Au3PtGa4 (P4/mmm)

This crystal was built from Ir3PtGa4 (P4/mmm) by replacing Ir by Au.

The geometry is from r2SCAN (our DFT code, 500 eV cutoff) under symmetry constraints. Single-point runs followed with the hybrid HISS+SOC (our DFT code). Values from the hybrid HSE06 (our DFT code) and PBEsol (our DFT code) follow a separate relaxation.

Computing times, on virtual CPUs of a shared AMD EPYC server
Method | k-points | One run
r2SCAN (our DFT code) | 14×14×3 | 61 s on 1 CPU
r2SCAN (GPAW) | 14×14×3 | not given
PBEsol (our DFT code) | 14×14×3 | 41 s on 1 CPU
r2SCAN+SOC (our DFT code) | 14×14×3 | 58 s on 2 CPUs
HISS+SOC (our DFT code) | 11×11×3 | 1.9 min on 16 CPUs
HSE06 (our DFT code) | 11×11×3 | 28 s on 8 CPUs
One run is the wall time to compute the 8-atom cell from scratch, at fixed geometry with those k-points, plus any analysis of its bands, orbitals and charges, which differs between methods.

The cell's proportions changed by 38% as it relaxed. A machine-learned potential finds that this structure, once disturbed, distorts and gains at least 177 meV per atom. HSE06 tends to make a metal's bands too wide and its moments too large, so a GGA is often nearer to measurement. HISS+SOC tends to make a metal's bands too wide and its moments too large, so a GGA is often nearer to measurement. HISS is a doubly range-separated hybrid on PBE, with exact exchange only at middle range. The density of states is a broadened average over interpolated bands, and can be 20% or more from the value at the Fermi level itself.

The crystal is tetragonal, P4/mmm (No. 123), with a = 3.436 Å, c = 11.274 Å. Its sites are Ga 2h (1/2, 1/2, 0.1265), 2h (1/2, 1/2, 0.3823); Au 1a (0, 0, 0), 2g (0, 0, 0.2535); Pt 1b (0, 0, 1/2).

Property | Method and value
Formation energy (eV/atom) | r2SCAN gives −0.125, HSE06 gives −0.189, PBEsol gives −0.183
Volume per atom (Å³) | r2SCAN gives 16.64, HSE06 gives 16.71, PBEsol gives 16.30
Density of states at E_F (states/eV per atom) | r2SCAN gives 0.28, HSE06 gives 0.24, PBEsol gives 0.31, HISS+SOC gives 0.22
Highest phonon at Γ (cm⁻¹) | PBEsol gives 197

It has no band gap in r2SCAN. It has none in HISS+SOC or HSE06 either. VdW-DF2 in the program VASP has no result, as its relaxation didn't settle in 14 steps.

At 0 K, the machine-learned potential PET-OMat-S finds a vibration that is very soft or unstable.